Relaxed structures: CaAgAs

Biaxial strain was applied to CaAgAs in the (0001) plane. Positive strain is tensile. The atoms and the rest of the lattice relaxed, so that the only stress is the imposed one.

CaAgAs (P-62m), relaxed in PBE (VASP):
{"group": "P-62m", "cell": {"a": 7.256, "c": 4.308}, "sites": [["Ag", "3f", 0, 0.2508, 0], ["As", "1b", 0, 0, 0.5], ["As", "2c", "1/3", "2/3", 0], ["Ca", "3g", 0, 0.5874, 0.5]]}

CaAgAs (P-62m), relaxed in PBE+D3(BJ) (CP2K):
{"group": "P-62m", "cell": {"a": 7.152, "c": 4.237}, "sites": [["Ag", "3f", 0, 0.2506, 0], ["As", "1b", 0, 0, 0.5], ["As", "2c", "1/3", "2/3", 0], ["Ca", "3g", 0, 0.5869, 0.5]]}

CaAgAs (P-62m), -1.6% biaxial strain in the (0001) plane, relaxed in PBE (VASP):
{"group": "P-62m", "cell": {"a": 7.139, "c": 4.357}, "sites": [["Ag", "3f", 0, 0.2489, 0], ["As", "1b", 0, 0, 0.5], ["As", "2c", "1/3", "2/3", 0], ["Ca", "3g", 0, 0.5852, 0.5]]}

CaAgAs (P-62m), -1.6% biaxial strain in the (0001) plane, relaxed in PBE+D3(BJ) (CP2K):
{"group": "P-62m", "cell": {"a": 7.037, "c": 4.286}, "sites": [["Ag", "3f", 0, 0.2487, 0], ["As", "1b", 0, 0, 0.5], ["As", "2c", "1/3", "2/3", 0], ["Ca", "3g", 0, 0.5845, 0.5]]}

CaAgAs (P-62m), -0.8% biaxial strain in the (0001) plane, relaxed in PBE (VASP):
{"group": "P-62m", "cell": {"a": 7.198, "c": 4.332}, "sites": [["Ag", "3f", 0, 0.2498, 0], ["As", "1b", 0, 0, 0.5], ["As", "2c", "1/3", "2/3", 0], ["Ca", "3g", 0, 0.5863, 0.5]]}

CaAgAs (P-62m), -0.8% biaxial strain in the (0001) plane, relaxed in PBE+D3(BJ) (CP2K):
{"group": "P-62m", "cell": {"a": 7.095, "c": 4.261}, "sites": [["Ag", "3f", 0, 0.2497, 0], ["As", "1b", 0, 0, 0.5], ["As", "2c", "1/3", "2/3", 0], ["Ca", "3g", 0, 0.5857, 0.5]]}

CaAgAs (P-62m), +0.8% biaxial strain in the (0001) plane, relaxed in PBE (VASP):
{"group": "P-62m", "cell": {"a": 7.314, "c": 4.284}, "sites": [["Ag", "3f", 0, 0.2517, 0], ["As", "1b", 0, 0, 0.5], ["As", "2c", "1/3", "2/3", 0], ["Ca", "3g", 0, 0.5885, 0.5]]}

CaAgAs (P-62m), +0.8% biaxial strain in the (0001) plane, relaxed in PBE+D3(BJ) (CP2K):
{"group": "P-62m", "cell": {"a": 7.209, "c": 4.214}, "sites": [["Ag", "3f", 0, 0.2515, 0], ["As", "1b", 0, 0, 0.5], ["As", "2c", "1/3", "2/3", 0], ["Ca", "3g", 0, 0.588, 0.5]]}

CaAgAs (P-62m), +1.6% biaxial strain in the (0001) plane, relaxed in PBE (VASP):
{"group": "P-62m", "cell": {"a": 7.372, "c": 4.261}, "sites": [["Ag", "3f", 0, 0.2527, 0], ["As", "1b", 0, 0, 0.5], ["As", "2c", "1/3", "2/3", 0], ["Ca", "3g", 0, 0.5894, 0.5]]}

CaAgAs (P-62m), +1.6% biaxial strain in the (0001) plane, relaxed in r2SCAN (GPAW):
{"group": "P-62m", "cell": {"a": 7.329, "c": 4.239}, "sites": [["Ag", "3f", 0, 0.2522, 0], ["As", "1b", 0, 0, 0.5], ["As", "2c", "1/3", "2/3", 0], ["Ca", "3g", 0, 0.5891, 0.5]]}

CaAgAs (P-62m), +1.6% biaxial strain in the (0001) plane, relaxed in PBE+D3(BJ) (CP2K):
{"group": "P-62m", "cell": {"a": 7.266, "c": 4.191}, "sites": [["Ag", "3f", 0, 0.2525, 0], ["As", "1b", 0, 0, 0.5], ["As", "2c", "1/3", "2/3", 0], ["Ca", "3g", 0, 0.589, 0.5]]}

CaAgAs (P-62m), +1.6% biaxial strain in the (0001) plane, other dimensions held, relaxed in PBE (VASP):
{"group": "P-62m", "cell": {"a": 7.372, "c": 4.308}, "sites": [["Ag", "3f", 0, 0.2519, 0], ["As", "1b", 0, 0, 0.5], ["As", "2c", "1/3", "2/3", 0], ["Ca", "3g", 0, 0.5891, 0.5]]}

CaAgAs (P-62m), +1.6% biaxial strain in the (0001) plane, other dimensions held, relaxed in PBE+D3(BJ) (CP2K):
{"group": "P-62m", "cell": {"a": 7.266, "c": 4.237}, "sites": [["Ag", "3f", 0, 0.2516, 0], ["As", "1b", 0, 0, 0.5], ["As", "2c", "1/3", "2/3", 0], ["Ca", "3g", 0, 0.5885, 0.5]]}
